Relaxed structures: GeSb2Se4

Hydrostatic pressure was applied to GeSb2Se4. The atoms and the lattice relaxed at each pressure.

GeSb2Se4 (I-4m2), at 1.5 GPa, relaxed in PBEsol (VASP):
{"group": "I-4m2", "cell": {"a": 5.607, "c": 11.036}, "sites": [["Ge", "2a", 0, 0, 0], ["Sb", "2b", 0, 0, 0.5], ["Sb", "2d", 0, 0.5, 0.75], ["Se", "4e", 0, 0, 0.2459], ["Se", "4f", 0, 0.5, 0.0067]]}

GeSb2Se4 (I-4m2), at 3 GPa, relaxed in PBEsol (VASP):
{"group": "I-4m2", "cell": {"a": 5.57, "c": 10.94}, "sites": [["Ge", "2a", 0, 0, 0], ["Sb", "2b", 0, 0, 0.5], ["Sb", "2d", 0, 0.5, 0.75], ["Se", "4e", 0, 0, 0.2454], ["Se", "4f", 0, 0.5, 0.0086]]}

GeSb2Se4 (I-4m2), at 4.5 GPa, relaxed in PBEsol (VASP):
{"group": "I-4m2", "cell": {"a": 5.536, "c": 10.85}, "sites": [["Ge", "2a", 0, 0, 0], ["Sb", "2b", 0, 0, 0.5], ["Sb", "2d", 0, 0.5, 0.75], ["Se", "4e", 0, 0, 0.2449], ["Se", "4f", 0, 0.5, 0.0104]]}
